Relaxed structures: BaAu3Ge

Films of BaAu3Ge with (100) faces were cut to different thicknesses. Each has the bulk's composition, and bare surfaces. Indices refer to the conventional cell of the ordered crystal (I4mm). The in-plane lattice was held at the bulk's, and all atoms relaxed.

BaAu3Ge (I4mm), relaxed in PBEsol:
{"group": "I4mm", "cell": {"a": 4.747, "c": 10.067}, "sites": [["Au", "2a", 0, 0, 0.3954], ["Au", "4b", 0, 0.5, 0.2431], ["Ba", "2a", 0, 0, 0.9998], ["Ge", "2a", 0, 0, 0.6458]]}

The (100) surface of BaAu3Ge (I4mm), 4.7 Å film, relaxed in r2SCAN:
10
Lattice="10.1446 0 0 0 4.8102 0 0 0 15.3739" pbc="T T F"
Au 2.166 0 6.294
Ge 1.494 2.405 6.469
Au 7.687 0 6.607
Ba 5.133 2.405 6.574
Au 9.157 2.405 6.775
Au 4.085 0 8.599
Ba 0.061 0 8.8
Au 2.615 2.405 8.767
Ge 6.567 0 8.905
Au 7.238 2.405 9.08

The (100) surface of BaAu3Ge (I4mm), 4.7 Å film, relaxed in PBEsol:
10
Lattice="10.0667 0 0 0 4.7474 0 0 0 15.3739" pbc="T T F"
Au 2.195 0 6.349
Ge 1.426 2.374 6.349
Ba 5.129 2.374 6.575
Au 7.617 0 6.752
Au 9.074 2.374 6.848
Au 4.04 0 8.526
Au 2.583 2.374 8.621
Ba 0.095 0 8.799
Ge 6.46 0 9.024
Au 7.228 2.374 9.025

The (100) surface of BaAu3Ge (I4mm), 7.1 Å film, relaxed in r2SCAN:
15
Lattice="10.1446 0 0 0 4.8102 0 0 0 17.7477" pbc="T T F"
Ge 1.562 2.405 6.402
Au 7.604 0 6.505
Ba 5.111 2.405 6.463
Au 2.418 0 6.56
Au 9.184 2.405 6.588
Au 4.029 0 8.874
Ge 6.502 0 8.874
Ba 10.03 0 8.874
Au 2.338 2.405 8.874
Au 7.328 2.405 8.874
Au 2.418 0 11.187
Au 7.604 0 11.243
Au 9.184 2.405 11.159
Ge 1.562 2.405 11.346
Ba 5.111 2.405 11.285

The (100) surface of BaAu3Ge (I4mm), 7.1 Å film, relaxed in PBEsol:
15
Lattice="10.0667 0 0 0 4.7474 0 0 0 17.7477" pbc="T T F"
Ge 1.528 2.374 6.413
Ba 5.066 2.374 6.524
Au 2.402 0 6.584
Au 7.585 0 6.584
Au 9.092 2.374 6.605
Au 3.963 0 8.874
Ge 6.42 0 8.874
Ba 9.974 0 8.874
Au 2.341 2.374 8.874
Au 7.31 2.374 8.874
Au 9.092 2.374 11.142
Au 2.402 0 11.164
Au 7.585 0 11.163
Ba 5.066 2.374 11.223
Ge 1.528 2.374 11.335

The (100) surface of BaAu3Ge (I4mm), 9.5 Å film, relaxed in r2SCAN:
20
Lattice="10.1446 0 0 0 4.8102 0 0 0 20.1216" pbc="T T F"
Au 2.326 0 6.266
Au 7.737 0 6.347
Ba 5.086 2.405 6.49
Au 9.281 2.405 6.489
Ge 1.679 2.405 6.596
Ge 6.474 0 8.555
Ba 10.075 0 8.747
Au 3.975 0 8.772
Au 2.354 2.405 9.077
Au 7.358 2.405 9.109
Au 2.286 0 11.013
Au 7.426 0 11.044
Au 9.048 2.405 11.349
Ba 5.003 2.405 11.374
Ge 1.402 2.405 11.566
Ge 6.751 0 13.526
Ba 0.014 0 13.632
Au 4.209 0 13.632
Au 2.665 2.405 13.775
Au 7.398 2.405 13.856

The (100) surface of BaAu3Ge (I4mm), 9.5 Å film, relaxed in PBEsol:
20
Lattice="10.0667 0 0 0 4.7474 0 0 0 20.1216" pbc="T T F"
Au 2.364 0 6.347
Au 7.664 0 6.471
Ba 5.053 2.374 6.538
Ge 1.605 2.374 6.602
Au 9.134 2.374 6.627
Au 3.927 0 8.747
Ge 6.411 0 8.651
Ba 10.013 0 8.805
Au 2.378 2.374 9.054
Au 7.366 2.374 9.095
Au 2.332 0 11.027
Au 7.412 0 11.067
Ba 4.98 2.374 11.316
Au 8.96 2.374 11.375
Ge 1.378 2.374 11.47
Au 4.101 0 13.495
Ge 6.638 0 13.519
Ba 0.019 0 13.583
Au 2.631 2.374 13.65
Au 7.398 2.374 13.775

The (100) surface of BaAu3Ge (I4mm), 11.9 Å film, relaxed in r2SCAN:
25
Lattice="10.1446 0 0 0 4.8102 0 0 0 22.4954" pbc="T T F"
Au 2.374 0 6.306
Ge 1.662 2.405 6.356
Au 7.713 0 6.465
Ba 5.118 2.405 6.487
Au 9.282 2.405 6.533
Ge 6.482 0 8.725
Au 3.947 0 8.778
Ba 10.114 0 8.798
Au 2.361 2.405 8.844
Au 7.353 2.405 8.99
Au 2.476 0 11.248
Au 7.535 0 11.248
Ge 1.45 2.405 11.248
Ba 4.979 2.405 11.248
Au 9.078 2.405 11.248
Au 7.353 2.405 13.505
Au 3.947 0 13.718
Ba 10.114 0 13.698
Au 2.361 2.405 13.651
Ge 6.482 0 13.771
Au 7.713 0 16.03
Ba 5.118 2.405 16.008
Au 9.282 2.405 15.962
Ge 1.662 2.405 16.139
Au 2.374 0 16.189

The (100) surface of BaAu3Ge (I4mm), 11.9 Å film, relaxed in PBEsol:
25
Lattice="10.0667 0 0 0 4.7474 0 0 0 22.4954" pbc="T T F"
Ge 1.598 2.374 6.367
Au 2.382 0 6.462
Au 7.653 0 6.643
Ba 5.068 2.374 6.568
Au 9.175 2.374 6.646
Au 3.908 0 8.819
Ge 6.401 0 8.855
Ba 10.05 0 8.869
Au 2.384 2.374 8.858
Au 7.371 2.374 8.925
Au 2.466 0 11.248
Au 7.466 0 11.248
Ge 1.419 2.374 11.248
Ba 4.97 2.374 11.248
Au 8.969 2.374 11.248
Ge 6.401 0 13.64
Ba 10.05 0 13.626
Au 2.384 2.374 13.637
Au 7.371 2.374 13.571
Au 3.908 0 13.677
Au 9.175 2.374 15.85
Au 7.653 0 15.853
Ba 5.068 2.374 15.927
Au 2.382 0 16.034
Ge 1.598 2.374 16.129
